Relaxed structures: LaZnSbS

Biaxial strain was applied to LaZnSbS in the (100) plane. Positive strain is tensile. Indices refer to the conventional cell of the ordered crystal (P4/nmm). The atoms and the rest of the lattice relaxed, so that the only stress is the imposed one.

LaZnSbS (P4/nmm), relaxed in r2SCAN:
{"group": "P4/nmm", "origin": 2, "cell": {"a": 4.63, "c": 9.558}, "sites": [["La", "2c", 0.25, 0.25, 0.8355], ["S", "2a", 0.25, 0.75, 0], ["Sb", "2c", 0.25, 0.25, 0.3382], ["Zn", "2b", 0.25, 0.75, 0.5]]}

LaZnSbS (P4/nmm), relaxed in r2SCAN+rVV10:
{"group": "P4/nmm", "origin": 2, "cell": {"a": 4.613, "c": 9.392}, "sites": [["La", "2c", 0.25, 0.25, 0.8322], ["S", "2a", 0.25, 0.75, 0], ["Sb", "2c", 0.25, 0.25, 0.3361], ["Zn", "2b", 0.25, 0.75, 0.5]]}

LaZnSbS (P4/nmm), -1.5% biaxial strain in the (100) plane, relaxed in r2SCAN:
{"group": "Pmmn", "origin": 2, "cell": {"a": 4.56, "b": 4.712, "c": 9.416}, "sites": [["La", "2b", 0.25, 0.75, 0.1664], ["S", "2a", 0.25, 0.25, 0.0053], ["Sb", "2b", 0.25, 0.75, 0.6621], ["Zn", "2a", 0.25, 0.25, 0.5]]}

LaZnSbS (P4/nmm), -1.5% biaxial strain in the (100) plane, relaxed in PBE:
{"group": "Pmmn", "origin": 2, "cell": {"a": 4.576, "b": 4.727, "c": 9.377}, "sites": [["La", "2b", 0.25, 0.75, 0.167], ["S", "2a", 0.25, 0.25, 0.0053], ["Sb", "2b", 0.25, 0.75, 0.6673], ["Zn", "2a", 0.25, 0.25, 0.5004]]}

LaZnSbS (P4/nmm), -3% biaxial strain in the (100) plane, relaxed in r2SCAN:
{"group": "Pmmn", "origin": 2, "cell": {"a": 4.491, "b": 4.816, "c": 9.273}, "sites": [["La", "2b", 0.25, 0.75, 0.168], ["S", "2a", 0.25, 0.25, 0.0112], ["Sb", "2b", 0.25, 0.75, 0.6605], ["Zn", "2a", 0.25, 0.25, 0.5021]]}

LaZnSbS (P4/nmm), -3% biaxial strain in the (100) plane, relaxed in PBE:
{"group": "Pmmn", "origin": 2, "cell": {"a": 4.506, "b": 4.833, "c": 9.234}, "sites": [["La", "2b", 0.25, 0.75, 0.1686], ["S", "2a", 0.25, 0.25, 0.0114], ["Sb", "2b", 0.25, 0.75, 0.6656], ["Zn", "2a", 0.25, 0.25, 0.5025]]}

LaZnSbS (P4/nmm), -4.5% biaxial strain in the (100) plane, relaxed in r2SCAN:
{"group": "Pmmn", "origin": 2, "cell": {"a": 4.421, "b": 4.906, "c": 9.13}, "sites": [["La", "2b", 0.25, 0.75, 0.17], ["S", "2a", 0.25, 0.25, 0.0162], ["Sb", "2b", 0.25, 0.75, 0.6587], ["Zn", "2a", 0.25, 0.25, 0.5056]]}

LaZnSbS (P4/nmm), -4.5% biaxial strain in the (100) plane, relaxed in PBE:
{"group": "Pmmn", "origin": 2, "cell": {"a": 4.436, "b": 4.928, "c": 9.091}, "sites": [["La", "2b", 0.25, 0.75, 0.1705], ["S", "2a", 0.25, 0.25, 0.0165], ["Sb", "2b", 0.25, 0.75, 0.6638], ["Zn", "2a", 0.25, 0.25, 0.5065]]}

LaZnSbS (P4/nmm), -4.5% biaxial strain in the (100) plane, relaxed in r2SCAN+rVV10:
{"group": "Pmmn", "origin": 2, "cell": {"a": 4.405, "b": 4.903, "c": 8.971}, "sites": [["La", "2b", 0.25, 0.75, 0.173], ["S", "2a", 0.25, 0.25, 0.017], ["Sb", "2b", 0.25, 0.75, 0.6597], ["Zn", "2a", 0.25, 0.25, 0.507]]}

LaZnSbS (P4/nmm), -4.5% biaxial strain in the (100) plane, other dimensions held, relaxed in r2SCAN:
{"group": "Pmmn", "origin": 2, "cell": {"a": 4.421, "b": 4.63, "c": 9.13}, "sites": [["La", "2b", 0.25, 0.75, 0.1743], ["S", "2a", 0.25, 0.25, 0.0077], ["Sb", "2b", 0.25, 0.75, 0.6675], ["Zn", "2a", 0.25, 0.25, 0.5014]]}

LaZnSbS (P4/nmm), -4.5% biaxial strain in the (100) plane, other dimensions held, relaxed in PBE:
{"group": "Pmmn", "origin": 2, "cell": {"a": 4.436, "b": 4.646, "c": 9.091}, "sites": [["La", "2b", 0.25, 0.75, 0.1755], ["S", "2a", 0.25, 0.25, 0.0076], ["Sb", "2b", 0.25, 0.75, 0.6731], ["Zn", "2a", 0.25, 0.25, 0.5021]]}
